Relaxed structures: MgGa2SnN4

In MgGa2SnN4, every Sn atom was replaced by Si or Pb. Each began in the structure of MgGa2SnN4, and the atoms and the lattice relaxed within its symmetry.

MgGa2SnN4 (I-42m), relaxed in LDA (ABINIT):
{"group": "I-42m", "cell": {"a": 4.598, "c": 9.258}, "sites": [["Ga", "4d", 0, 0.5, 0.25], ["Mg", "2a", 0, 0, 0], ["N", "8i", 0.2494, 0.2494, 0.8659], ["Sn", "2b", 0, 0, 0.5]]}

MgGa2SiN4 (I-42m), relaxed in LDA (ABINIT):
{"group": "I-42m", "cell": {"a": 4.499, "c": 8.427}, "sites": [["Ga", "4d", 0, 0.5, 0.25], ["Mg", "2a", 0, 0, 0], ["N", "8i", 0.2215, 0.2215, 0.3788], ["Si", "2b", 0, 0, 0.5]]}

MgGa2PbN4 (I-42m), relaxed in LDA (ABINIT):
{"group": "I-42m", "cell": {"a": 4.631, "c": 9.488}, "sites": [["Ga", "4d", 0, 0.5, 0.25], ["Mg", "2a", 0, 0, 0], ["N", "8i", 0.2392, 0.2392, 0.8614], ["Pb", "2b", 0, 0, 0.5]]}

MgGa2PbN4 (I-42m), held on the lattice of MgGa2SnN4, relaxed in r2SCAN (VASP):
{"group": "I-42m", "cell": {"a": 4.648, "c": 9.338}, "sites": [["Ga", "4d", 0, 0.5, 0.25], ["Mg", "2a", 0, 0, 0], ["N", "8i", 0.2383, 0.2383, 0.8621], ["Pb", "2b", 0, 0, 0.5]]}

MgGa2PbN4 (I-42m), held on the lattice of MgGa2SnN4, relaxed in PBEsol (VASP):
{"group": "I-42m", "cell": {"a": 4.642, "c": 9.334}, "sites": [["Ga", "4d", 0, 0.5, 0.25], ["Mg", "2a", 0, 0, 0], ["N", "8i", 0.2388, 0.2388, 0.8617], ["Pb", "2b", 0, 0, 0.5]]}

MgGa2PbN4 (I-42m), held on the lattice of MgGa2SnN4, relaxed in LDA (ABINIT):
{"group": "I-42m", "cell": {"a": 4.598, "c": 9.258}, "sites": [["Ga", "4d", 0, 0.5, 0.25], ["Mg", "2a", 0, 0, 0], ["N", "8i", 0.2384, 0.2384, 0.8614], ["Pb", "2b", 0, 0, 0.5]]}
